Relaxed structures: Ti4C3N

One point defect at a time was put into Ti4C3N: N-on-C antisite; N vacancy; C interstitial. The perfect cell has 32 atoms. Its lattice was held, and the atoms relaxed.

A neutral N-on-C antisite in Ti4C3N (Pm-3m), 32-atom cell, relaxed in PBEsol:
{"group": "I4/mmm", "cell": {"a": 8.538, "c": 8.538}, "sites": [["C", "2b", 0, 0, 0.5], ["C", "4c", 0, 0.5, 0], ["C", "16n", 0, 0.2497, 0.2495], ["N", "2a", 0, 0, 0], ["N", "8h", 0.2494, 0.2494, 0], ["Ti", "4d", 0, 0.5, 0.25], ["Ti", "4e", 0, 0, 0.2488], ["Ti", "8f", 0.25, 0.25, 0.25], ["Ti", "8i", 0, 0.2511, 0], ["Ti", "8j", 0, 0.2494, 0.5]]}

A neutral N vacancy in Ti4C3N (Pm-3m), 32-atom cell, relaxed in PBEsol:
{"group": "Im-3m", "cell": {"a": 8.538}, "sites": [["C", "24h", 0, 0.2488, 0.2488], ["N", "6b", 0, 0, 0.5], ["Ti", "8c", 0.25, 0.25, 0.25], ["Ti", "12d", 0, 0.25, 0.5], ["Ti", "12e", 0, 0, 0.2615]]}

A neutral C interstitial in Ti4C3N (Pm-3m), 32-atom cell, relaxed in PBEsol:
{"group": "R3m", "cell": {"a": 12.075, "c": 7.394}, "sites": [["C", "3a", 0, 0, 0.202], ["C", "9b", 0.0725, 0.145, 0.169], ["C", "9b", 0.1719, 0.0859, 0.8253], ["C", "18c", 0.0806, 0.4119, 0.1709], ["N", "3a", 0, 0, 0.5187], ["N", "9b", 0.0006, 0.5003, 0.5048], ["Ti", "3a", 0, 0, 0.9445], ["Ti", "9b", 0.0045, 0.5022, 0.0049], ["Ti", "9b", 0.0854, 0.1708, 0.662], ["Ti", "9b", 0.1783, 0.0892, 0.3513], ["Ti", "18c", 0.0857, 0.4172, 0.6679]]}
